Relaxed structures: Zr2Co3Si4

Films of Zr2Co3Si4 with (110) faces were cut to different thicknesses. Each has the bulk's composition, and bare surfaces. Indices refer to the conventional cell of the ordered crystal (Cmce). The in-plane lattice was held at the bulk's, and all atoms relaxed.

Zr2Co3Si4 (Cmce), relaxed in PBEsol:
{"group": "Cmce", "cell": {"a": 5.157, "b": 13.603, "c": 6.746}, "sites": [["Co", "4a", 0, 0, 0], ["Co", "8e", 0.25, 0.2304, 0.25], ["Si", "8e", 0.25, 0.062, 0.25], ["Si", "8f", 0, 0.1808, 0.98], ["Zr", "8f", 0, 0.1057, 0.5989]]}

The (110) surface of Zr2Co3Si4 (Cmce), 4.8 Å film, relaxed in r2SCAN:
18
Lattice="6.7623 0 0 0 7.306 0 0 0 17.224" pbc="T T F"
Si 5.045 0.334 6.63
Si 3.478 3.902 6.756
Zr 5.998 4.97 7.082
Co 5.305 2.523 7.39
Co 1.515 3.067 7.513
Co 3.435 6.318 7.544
Zr 0.674 0.632 7.789
Si 3.265 1.512 7.938
Si 1.717 5.15 8.213
Si 5.098 6.707 9.011
Si 6.646 3.04 9.286
Zr 4.055 3.919 9.435
Co 4.896 1.484 9.711
Co 0.053 5.54 9.68
Co 1.923 2.029 9.834
Zr 2.616 6.887 10.142
Si 0.097 0.65 10.468
Si 1.664 4.218 10.594

The (110) surface of Zr2Co3Si4 (Cmce), 4.8 Å film, relaxed in PBEsol:
18
Lattice="6.746 0 0 0 7.2739 0 0 0 17.224" pbc="T T F"
Si 5.037 0.333 6.627
Si 3.477 3.888 6.753
Zr 5.98 4.958 7.095
Co 5.298 2.506 7.391
Co 1.51 3.033 7.52
Co 3.431 6.264 7.517
Zr 0.673 0.612 7.801
Si 3.258 1.49 7.952
Si 1.693 5.132 8.21
Si 5.066 6.674 9.014
Si 6.631 3.042 9.272
Zr 4.046 3.919 9.423
Co 4.883 1.498 9.704
Co 0.058 5.541 9.707
Co 1.925 2.025 9.833
Zr 2.607 6.847 10.129
Si 0.104 0.644 10.471
Si 1.664 4.199 10.597

The (110) surface of Zr2Co3Si4 (Cmce), 7.2 Å film, relaxed in r2SCAN:
27
Lattice="6.7623 0 0 0 7.306 0 0 0 19.6351" pbc="T T F"
Si 5.054 0.339 6.608
Si 3.497 3.898 6.716
Zr 6.003 4.998 6.972
Co 5.301 2.47 7.346
Co 3.436 6.27 7.426
Co 1.566 3.041 7.495
Zr 0.647 0.576 7.924
Si 3.26 1.502 7.938
Si 1.673 5.164 8.241
Si 6.656 3.156 9.028
Si 5.061 6.691 8.957
Zr 4.056 4.051 9.391
Co 4.896 1.541 9.742
Co 0 5.47 9.818
Co 1.866 2.092 9.893
Zr 2.707 6.888 10.244
Si 0.106 0.477 10.607
Si 1.701 4.248 10.678
Si 5.089 5.776 11.394
Si 3.503 2.131 11.697
Zr 6.115 3.057 11.711
Co 5.197 0.592 12.14
Co 3.326 4.669 12.209
Co 1.461 1.163 12.29
Zr 0.759 5.941 12.663
Si 3.265 7.041 12.919
Si 1.709 3.294 13.027

The (110) surface of Zr2Co3Si4 (Cmce), 7.2 Å film, relaxed in PBEsol:
27
Lattice="6.746 0 0 0 7.2739 0 0 0 19.6351" pbc="T T F"
Si 5.045 0.333 6.601
Si 3.497 3.887 6.729
Zr 5.992 4.977 6.993
Co 5.287 2.456 7.352
Co 3.42 6.245 7.421
Co 1.565 3.016 7.51
Zr 0.644 0.559 7.927
Si 3.25 1.477 7.962
Si 1.667 5.144 8.247
Si 6.634 3.132 9.038
Si 5.042 6.659 8.953
Zr 4.049 4.041 9.394
Co 4.881 1.538 9.744
Co 0 5.446 9.818
Co 1.865 2.08 9.891
Zr 2.697 6.85 10.241
Si 0.112 0.485 10.597
Si 1.704 4.233 10.682
Si 5.079 5.747 11.388
Si 3.496 2.141 11.673
Zr 6.102 3.058 11.708
Co 5.181 0.601 12.125
Co 3.326 4.647 12.214
Co 1.458 1.162 12.283
Zr 0.754 5.914 12.642
Si 3.249 7.005 12.906
Si 1.701 3.284 13.034

The (110) surface of Zr2Co3Si4 (Cmce), 9.6 Å film, relaxed in r2SCAN:
36
Lattice="6.7623 0 0 0 7.306 0 0 0 22.0461" pbc="T T F"
Si 5.053 0.33 6.576
Si 3.487 3.886 6.699
Zr 5.999 4.984 6.96
Co 5.306 2.457 7.327
Co 3.425 6.281 7.408
Co 1.576 3.015 7.51
Zr 0.657 0.55 7.899
Si 3.269 1.466 7.931
Si 1.674 5.161 8.22
Si 5.051 6.689 8.931
Si 6.646 3.132 9.032
Zr 4.058 4.064 9.366
Co 4.928 1.521 9.718
Co 0 5.464 9.778
Co 1.83 2.046 9.872
Zr 2.707 6.84 10.287
Si 0.121 0.523 10.597
Si 1.69 4.21 10.706
Si 5.071 5.811 11.34
Si 3.502 2.192 11.449
Zr 6.089 3.181 11.759
Co 5.212 0.669 12.175
Co 1.547 1.194 12.328
Co 3.381 4.557 12.268
Zr 0.677 5.957 12.68
Si 3.265 6.889 13.014
Si 1.67 3.332 13.115
Si 5.055 4.86 13.826
Si 6.651 1.249 14.115
Zr 4.038 2.165 14.147
Co 4.957 7.006 14.536
Co 0.044 3.74 14.638
Co 1.925 0.258 14.719
Zr 2.618 5.037 15.086
Si 0.106 6.135 15.347
Si 1.672 2.385 15.47

The (110) surface of Zr2Co3Si4 (Cmce), 9.6 Å film, relaxed in PBEsol:
36
Lattice="6.746 0 0 0 7.2739 0 0 0 22.0461" pbc="T T F"
Si 5.042 0.326 6.576
Si 3.489 3.877 6.717
Zr 5.988 4.966 6.986
Co 5.289 2.444 7.339
Co 3.41 6.253 7.409
Co 1.576 2.992 7.531
Zr 0.651 0.538 7.91
Si 3.26 1.443 7.964
Si 1.668 5.142 8.233
Si 5.033 6.657 8.931
Si 6.624 3.112 9.045
Zr 4.047 4.048 9.374
Co 4.92 1.518 9.723
Co 6.744 5.439 9.781
Co 1.829 2.037 9.877
Zr 2.701 6.802 10.286
Si 0.129 0.523 10.599
Si 1.686 4.198 10.71
Si 5.059 5.779 11.336
Si 3.502 2.181 11.447
Zr 6.074 3.175 11.76
Co 5.202 0.666 12.169
Co 1.547 1.185 12.323
Co 3.371 4.538 12.265
Zr 0.674 5.929 12.672
Si 3.251 6.865 13.001
Si 1.66 3.32 13.115
Si 5.041 4.835 13.813
Si 6.633 1.26 14.082
Zr 4.024 2.165 14.136
Co 4.949 6.985 14.515
Co 0.037 3.724 14.637
Co 1.916 0.259 14.707
Zr 2.615 5.011 15.06
Si 0.116 6.1 15.33
Si 1.669 2.377 15.47
